Relaxed structures: Ga2AlP3

One point defect at a time was put into Ga2AlP3: Ga vacancy; Li interstitial. The perfect cell has 30 atoms. Its lattice was held, and the atoms relaxed.

Ga2AlP3 (Cm), relaxed in r2SCAN (VASP):
{"group": "Cm", "cell": {"a": 6.685, "b": 11.581, "c": 3.862, "beta": 125.29}, "sites": [["Al", "2a", 0.4995, 0.5, 0.9994], ["Ga", "4b", 0.0001, 0.3331, 0.0002], ["P", "2a", 0.2501, 0.5, 0.2499], ["P", "4b", 0.2501, 0.1666, 0.2501]]}

Ga2AlP3 (started in Cm), relaxed in PBEsol (Quantum ESPRESSO) (doubtful: it relaxed to a cell whose proportions differ from the given one's by over 8%):
{"group": "Imm2", "cell": {"a": 3.855, "b": 11.563, "c": 5.448}, "sites": [["Al", "2a", 0, 0, 0.0004], ["Ga", "4d", 0, 0.3331, 0.9999], ["P", "2b", 0, 0.5, 0.7509], ["P", "4d", 0, 0.1669, 0.7495]]}

A neutral Ga vacancy in Ga2AlP3 (Cm), 30-atom cell, spin-polarized, relaxed in r2SCAN (VASP):
29
Lattice="-5.7927 5.7907 -2.7281 -5.7927 -5.7907 -2.7281 -7.7236 0 5.4562" pbc="T T T"
Al -11.592 0.017 -5.428
P -9.64 0 -4.093
Ga -9.644 -1.947 -2.72
Ga -5.796 -1.949 -2.706
Ga -9.671 1.931 -2.733
P -11.588 -1.933 -1.374
P -7.725 -1.948 -1.361
P -3.851 -1.926 -1.357
P -11.589 1.93 -1.366
P -7.73 1.923 -1.365
P -3.865 1.929 -1.371
P -7.721 -5.765 -1.345
Ga -11.562 -3.856 -0.012
Al -15.432 -0.002 -0.015
Al -11.603 -0.002 -0.013
Al -7.728 -0.024 0.008
Al -3.848 0.018 0.023
Ga -11.603 3.857 -0.015
Ga -7.726 3.88 -0.01
P -13.501 -3.86 1.364
P -9.655 -3.857 1.365
P -13.521 -0.012 1.371
P -9.663 0.005 1.358
P -5.795 0.002 1.361
P -13.523 3.873 1.372
P -9.656 3.852 1.354
Ga -9.644 -1.933 2.715
Ga -13.524 1.931 2.719
Ga -9.652 1.932 2.725

A neutral Ga vacancy in Ga2AlP3 (Cm), 30-atom cell, spin-polarized, relaxed in PBEsol (Quantum ESPRESSO) (doubtful):
29
Lattice="-5.7828 5.7814 -2.724 -5.7828 -5.7814 -2.724 -7.7104 0 5.448" pbc="T T T"
Al -11.596 0.003 -5.394
P -9.611 0.003 -4.082
P -13.475 0.103 -3.968
Ga -9.591 -1.944 -2.682
Ga -5.814 -1.932 -2.672
Ga -9.698 1.928 -2.707
P -11.731 1.937 -1.498
P -11.56 -1.939 -1.361
P -3.837 -1.932 -1.358
P -7.728 1.919 -1.364
P -3.856 1.929 -1.356
P -7.7 -2.036 -1.26
Al -11.598 0.044 -0.055
Al -15.414 0.052 -0.061
Ga -11.595 3.807 -0.054
Ga -11.499 -3.85 0.042
Al -7.712 -0.04 0.012
Ga -7.711 3.884 -0.01
Al -3.802 0.014 0.054
P -9.473 -3.839 1.24
P -9.651 3.84 1.343
P -13.474 -3.85 1.379
P -13.509 -0.008 1.361
P -9.662 0.011 1.354
P -5.774 0.008 1.377
P -13.51 3.86 1.353
Ga -9.64 -1.979 2.668
Ga -13.508 1.93 2.714
Ga -9.631 1.931 2.728

A neutral Li interstitial in Ga2AlP3 (Cm), 30-atom cell, relaxed in r2SCAN (VASP):
31
Lattice="-5.7927 5.7907 -2.7281 -5.7927 -5.7907 -2.7281 -7.7236 0 5.4562" pbc="T T T"
P -9.595 0.062 -4.101
Ga -9.595 -1.836 -2.712
Ga -9.595 1.961 -2.712
P -7.651 -5.728 -1.353
P -11.528 -1.882 -1.374
P -7.671 -1.868 -1.358
P -11.528 2.007 -1.374
P -7.671 1.993 -1.358
P -3.799 -1.881 -1.34
P -3.799 2.005 -1.34
Al -11.524 0.062 -0.066
Ga -11.518 -3.792 0.001
Ga -7.663 -3.796 -0.004
Al -15.406 0.062 -0.014
Al -7.635 0.062 -0.011
Ga -11.518 3.917 0.001
Ga -7.663 3.921 -0.004
Al -3.8 0.062 0.066
P -13.467 0.062 1.343
P -9.58 0.062 1.34
P -13.443 -3.81 1.365
P -9.589 -3.807 1.357
P -5.741 0.062 1.381
P -13.443 3.934 1.365
P -9.589 3.932 1.357
Al -13.46 -5.728 2.736
Ga -13.488 -1.907 2.729
Ga -9.557 -1.908 2.726
Li -11.519 0.062 2.722
Ga -13.488 2.032 2.729
Ga -9.557 2.033 2.726

A neutral Li interstitial in Ga2AlP3 (Cm), 30-atom cell, relaxed in PBEsol (Quantum ESPRESSO) (doubtful: it relaxed to a cell whose proportions differ from the given one's by over 8%):
31
Lattice="-5.7828 5.7814 -2.724 -5.7828 -5.7814 -2.724 -7.7104 0 5.448" pbc="T T T"
P -9.579 0.062 -4.091
Ga -9.579 -1.831 -2.706
Ga -9.579 1.956 -2.706
P -11.509 -1.883 -1.374
P -7.657 -1.869 -1.358
P -11.509 2.008 -1.374
P -7.657 1.994 -1.358
P -7.637 -5.719 -1.346
P -3.792 -1.884 -1.338
P -3.792 2.009 -1.338
Al -11.503 0.062 -0.063
Ga -11.498 -3.786 0.001
Ga -7.649 -3.79 -0.004
Al -15.382 0.062 -0.017
Al -7.618 0.062 -0.013
Ga -11.498 3.91 0.001
Ga -7.649 3.914 -0.004
Al -3.794 0.062 0.064
P -13.448 0.062 1.343
P -9.56 0.062 1.34
P -13.42 -3.801 1.36
P -9.573 -3.796 1.352
P -5.731 0.062 1.385
P -13.42 3.926 1.36
P -9.573 3.921 1.352
Al -13.438 -5.719 2.731
Ga -13.463 -1.903 2.724
Ga -9.543 -1.903 2.722
Li -11.502 0.062 2.718
Ga -13.463 2.028 2.724
Ga -9.543 2.028 2.722
